Relaxed structures: AlN

One point defect at a time was put into AlN: N vacancy; N interstitial; Li interstitial. The perfect cell has 32 atoms. Its lattice was held, and the atoms relaxed.

A neutral N vacancy in AlN (F-43m), 32-atom cell, spin-polarized, relaxed in r2SCAN (VASP):
{"group": "I-43m", "cell": {"a": 8.734}, "sites": [["Al", "8c", 0.1254, 0.1254, 0.1254], ["Al", "24g", 0.1242, 0.1242, 0.6254], ["N", "6b", 0, 0, 0.5], ["N", "24g", 0, 0.2502, 0.2502]]}

A neutral N interstitial in AlN (F-43m), 32-atom cell, spin-polarized, relaxed in r2SCAN (VASP):
{"group": "Fmm2", "cell": {"a": 12.352, "b": 12.352, "c": 8.734}, "sites": [["Al", "8c", 0, 0.1245, 0.13], ["Al", "8c", 0, 0.1397, 0.6007], ["Al", "8d", 0.1263, 0, 0.3761], ["Al", "8d", 0.1322, 0, 0.8958], ["Al", "16e", 0.1269, 0.2449, 0.8732], ["Al", "16e", 0.2474, 0.1265, 0.6287], ["N", "4a", 0, 0, 0.2544], ["N", "4a", 0, 0, 0.6539], ["N", "4a", 0, 0, 0.8113], ["N", "8b", 0.25, 0.25, 0.2507], ["N", "8c", 0, 0.2475, 0.75], ["N", "8d", 0.246, 0, 0.7527], ["N", "16e", 0.1274, 0.1269, 0.0108], ["N", "16e", 0.1297, 0.1301, 0.4918]]}

A neutral N interstitial in AlN (F-43m), 32-atom cell, spin-polarized, relaxed in PBEsol (VASP):
33
Lattice="-4.3775 4.3775 -4.3775 -4.3775 -4.3775 -4.3775 -4.3775 4.3775 4.3775" pbc="T T T"
N -7.661 1.094 -6.807
Al -6.435 -0.132 -6.35
Al -8.887 2.32 -6.35
Al -6.555 2.2 -4.393
N -5.45 -1.116 -3.286
N -7.661 1.094 -3.329
N -9.871 3.305 -3.286
N -5.438 3.317 -3.308
Al -6.572 0.006 -2.237
Al -2.223 -0.009 -2.223
Al -8.749 2.183 -2.237
Al -4.343 2.198 -2.223
Al -6.557 4.412 -2.223
N -5.439 1.097 -1.191
N -7.658 3.316 -1.191
N -3.285 -1.002 -1.021
N -3.281 3.191 -1.021
N -9.757 5.47 -1.021
N -5.564 5.474 -1.021
Al -6.503 2.252 -0.181
Al -4.408 0.065 0.016
Al -2.158 2.124 0.016
Al -8.69 4.347 0.016
Al -4.389 4.366 -0.016
Al -6.631 6.597 0.016
N -7.661 1.094 0.576
N -3.283 1.094 1.089
N -5.506 3.25 1.07
N -7.661 5.472 1.089
Al -4.387 2.154 2.155
N -3.286 3.25 3.186
N -5.505 5.469 3.186
Al -4.441 4.314 4.196

A neutral Li interstitial in AlN (F-43m), 32-atom cell, spin-polarized, relaxed in r2SCAN (VASP):
{"group": "I-43m", "cell": {"a": 8.734}, "sites": [["Al", "8c", 0.2491, 0.2491, 0.2491], ["Al", "12d", 0, 0.25, 0.5], ["Al", "12e", 0, 0, 0.2613], ["Li", "2a", 0, 0, 0], ["N", "8c", 0.1229, 0.1229, 0.1229], ["N", "24g", 0.1231, 0.3735, 0.3735]]}

A neutral Li interstitial in AlN (F-43m), 32-atom cell, spin-polarized, relaxed in PBEsol (VASP):
{"group": "I-43m", "cell": {"a": 8.755}, "sites": [["Al", "8c", 0.249, 0.249, 0.249], ["Al", "12d", 0, 0.25, 0.5], ["Al", "12e", 0, 0, 0.2614], ["Li", "2a", 0, 0, 0], ["N", "8c", 0.1228, 0.1228, 0.1228], ["N", "24g", 0.1231, 0.3734, 0.3734]]}
